Relaxed structures: GaAlN2

Shear strain was applied to GaAlN2 between [100] and [001]. The strain is the decrease of the right angle between them, in hundredths of a radian. Indices refer to the conventional cell of the ordered crystal (P-4m2). On the cubic axes of the simpler crystal in which Al and Ga aren't told apart, [001] is of the type <100> and [100] is of the type <110>. Only the atoms relaxed in the strained cells.

GaAlN2 (P-4m2), relaxed in optB88-vdW (Quantum ESPRESSO):
{"group": "P-4m2", "cell": {"a": 3.165, "c": 4.458}, "sites": [["Al", "1c", 0.5, 0.5, 0.5], ["Ga", "1a", 0, 0, 0], ["N", "2g", 0, 0.5, 0.2621]]}

GaAlN2 (P-4m2), relaxed in HSE06 (VASP):
{"group": "P-4m2", "cell": {"a": 3.136, "c": 4.419}, "sites": [["Al", "1c", 0.5, 0.5, 0.5], ["Ga", "1a", 0, 0, 0], ["N", "2g", 0, 0.5, 0.2606]]}

GaAlN2 (P-4m2), relaxed in PBEsol+D3(BJ) (SIESTA):
{"group": "P-4m2", "cell": {"a": 3.133, "c": 4.41}, "sites": [["Al", "1c", 0.5, 0.5, 0.5], ["Ga", "1a", 0, 0, 0], ["N", "2g", 0, 0.5, 0.2609]]}

GaAlN2 (P-4m2), +1.12% shear strain between [100] and [001], relaxed in r2SCAN (VASP):
{"group": "Pm", "cell": {"a": 3.141, "b": 3.141, "c": 4.425, "beta": 90.64}, "sites": [["Al", "1b", 0.4993, 0.5, 0.5], ["Ga", "1a", 0.9985, 0, 0], ["N", "1a", 0.5008, 0, 0.2617], ["N", "1b", 0.0014, 0.5, 0.7383]]}

GaAlN2 (P-4m2), +1.12% shear strain between [100] and [001], relaxed in PBEsol (VASP):
{"group": "Pm", "cell": {"a": 3.142, "b": 3.142, "c": 4.423, "beta": 90.64}, "sites": [["Al", "1b", 0.4992, 0.5, 0.5], ["Ga", "1a", 0.9985, 0, 0], ["N", "1a", 0.5009, 0, 0.2603], ["N", "1b", 0.0014, 0.5, 0.7398]]}

GaAlN2 (P-4m2), +1.12% shear strain between [100] and [001], relaxed in HSE06 (VASP):
{"group": "Pm", "cell": {"a": 3.136, "b": 3.136, "c": 4.419, "beta": 90.64}, "sites": [["Al", "1b", 0.4992, 0.5, 0.5], ["Ga", "1a", 0.9985, 0, 0], ["N", "1a", 0.5008, 0, 0.2606], ["N", "1b", 0.0014, 0.5, 0.7394]]}

GaAlN2 (P-4m2), +1.12% shear strain between [100] and [001], relaxed in PBEsol+D3(BJ) (SIESTA):
{"group": "Pm", "cell": {"a": 3.133, "b": 3.133, "c": 4.41, "beta": 90.64}, "sites": [["Al", "1b", 0.4991, 0.5, 0.5], ["Ga", "1a", 0.9983, 0, 0], ["N", "1a", 0.5009, 0, 0.2609], ["N", "1b", 0.0016, 0.5, 0.7392]]}

GaAlN2 (P-4m2), +2.25% shear strain between [100] and [001], relaxed in r2SCAN (VASP):
{"group": "Pm", "cell": {"a": 3.141, "b": 3.141, "c": 4.425, "beta": 91.29}, "sites": [["Al", "1b", 0.4985, 0.5, 0.5], ["Ga", "1a", 0.997, 0, 0.9999], ["N", "1a", 0.5016, 0, 0.2618], ["N", "1b", 0.0029, 0.5, 0.7384]]}

GaAlN2 (P-4m2), +2.25% shear strain between [100] and [001], relaxed in PBEsol (VASP):
{"group": "Pm", "cell": {"a": 3.142, "b": 3.142, "c": 4.423, "beta": 91.29}, "sites": [["Al", "1b", 0.4983, 0.5, 0.5], ["Ga", "1a", 0.997, 0, 0.9999], ["N", "1a", 0.5018, 0, 0.2603], ["N", "1b", 0.0029, 0.5, 0.7398]]}

GaAlN2 (P-4m2), +2.25% shear strain between [100] and [001], relaxed in HSE06 (VASP):
{"group": "Pm", "cell": {"a": 3.136, "b": 3.136, "c": 4.42, "beta": 91.29}, "sites": [["Al", "1b", 0.4985, 0.5, 0.4999], ["Ga", "1a", 0.9971, 0, 0.9999], ["N", "1a", 0.5017, 0, 0.2607], ["N", "1b", 0.0028, 0.5, 0.7394]]}

GaAlN2 (P-4m2), +2.25% shear strain between [100] and [001], relaxed in PBEsol+D3(BJ) (SIESTA):
{"group": "Pm", "cell": {"a": 3.133, "b": 3.133, "c": 4.41, "beta": 91.29}, "sites": [["Al", "1b", 0.4982, 0.5, 0.5], ["Ga", "1a", 0.9966, 0, 0.9999], ["N", "1a", 0.5019, 0, 0.2609], ["N", "1b", 0.0032, 0.5, 0.7392]]}

GaAlN2 (P-4m2), +3.38% shear strain between [100] and [001], relaxed in r2SCAN (VASP):
{"group": "Pm", "cell": {"a": 3.141, "b": 3.141, "c": 4.426, "beta": 91.94}, "sites": [["Al", "1b", 0.4978, 0.5, 0.4999], ["Ga", "1a", 0.9953, 0, 0.9998], ["N", "1a", 0.5024, 0, 0.2618], ["N", "1b", 0.0044, 0.5, 0.7385]]}

GaAlN2 (P-4m2), +3.38% shear strain between [100] and [001], relaxed in PBEsol (VASP):
{"group": "Pm", "cell": {"a": 3.142, "b": 3.142, "c": 4.423, "beta": 91.94}, "sites": [["Al", "1b", 0.4975, 0.5, 0.4999], ["Ga", "1a", 0.9954, 0, 0.9998], ["N", "1a", 0.5027, 0, 0.2604], ["N", "1b", 0.0044, 0.5, 0.7399]]}

GaAlN2 (P-4m2), +3.38% shear strain between [100] and [001], relaxed in optB88-vdW (Quantum ESPRESSO):
{"group": "Pm", "cell": {"a": 3.165, "b": 3.165, "c": 4.459, "beta": 91.94}, "sites": [["Al", "1b", 0.4977, 0.5, 0.4999], ["Ga", "1a", 0.9957, 0, 0.9998], ["N", "1a", 0.5023, 0, 0.2623], ["N", "1b", 0.0043, 0.5, 0.738]]}

GaAlN2 (P-4m2), +3.38% shear strain between [100] and [001], relaxed in HSE06 (VASP):
{"group": "Pm", "cell": {"a": 3.136, "b": 3.136, "c": 4.42, "beta": 91.94}, "sites": [["Al", "1b", 0.4977, 0.5, 0.4999], ["Ga", "1a", 0.9956, 0, 0.9998], ["N", "1a", 0.5025, 0, 0.2608], ["N", "1b", 0.0042, 0.5, 0.7395]]}

GaAlN2 (P-4m2), +3.38% shear strain between [100] and [001], relaxed in PBEsol+D3(BJ) (SIESTA):
{"group": "Pm", "cell": {"a": 3.134, "b": 3.133, "c": 4.41, "beta": 91.94}, "sites": [["Al", "1b", 0.4973, 0.5, 0.4999], ["Ga", "1a", 0.9949, 0, 0.9999], ["N", "1a", 0.5029, 0, 0.261], ["N", "1b", 0.0049, 0.5, 0.7393]]}
